Relaxed structures: NaCrO2

One point defect at a time was put into NaCrO2: Na vacancy; Cr-on-Na antisite. The perfect cell has 32 atoms. Its lattice was held, and the atoms relaxed.

A neutral Na vacancy in NaCrO2 (C2/m), 32-atom cell, spin-polarized, relaxed in PBEsol (Quantum ESPRESSO):
{"group": "C2/m", "cell": {"a": 10.097, "b": 11.933, "c": 6.277, "beta": 121.84}, "sites": [["Cr", "2a", 0, 0, 0], ["Cr", "2b", 0, 0.5, 0], ["Cr", "4g", 0, 0.2504, 0], ["Cr", "8j", 0.25, 0.3755, 0.9989], ["Na", "2d", 0, 0.5, 0.5], ["Na", "4h", 0, 0.2436, 0.5], ["Na", "8j", 0.239, 0.1204, 0.5006], ["O", "4i", 0.2299, 0.5, 0.1858], ["O", "4i", 0.2327, 0, 0.1989], ["O", "8j", 0.0156, 0.3754, 0.8015], ["O", "8j", 0.0202, 0.1265, 0.8126], ["O", "8j", 0.2328, 0.2504, 0.1963]]}

A neutral Cr-on-Na antisite in NaCrO2 (C2/m), 32-atom cell, spin-polarized, relaxed in PBEsol (Quantum ESPRESSO):
{"group": "C2/m", "cell": {"a": 10.097, "b": 11.933, "c": 6.277, "beta": 121.84}, "sites": [["Cr", "2a", 0, 0, 0], ["Cr", "2b", 0, 0.5, 0], ["Cr", "2c", 0, 0, 0.5], ["Cr", "4g", 0, 0.2497, 0], ["Cr", "8j", 0.2483, 0.3746, 0.9976], ["Na", "2d", 0, 0.5, 0.5], ["Na", "4h", 0, 0.2502, 0.5], ["Na", "8j", 0.2497, 0.3746, 0.5005], ["O", "4i", 0.234, 0, 0.1983], ["O", "4i", 0.2384, 0.5, 0.2019], ["O", "8j", 0.0155, 0.375, 0.8013], ["O", "8j", 0.018, 0.1238, 0.8007], ["O", "8j", 0.2335, 0.2498, 0.198]]}
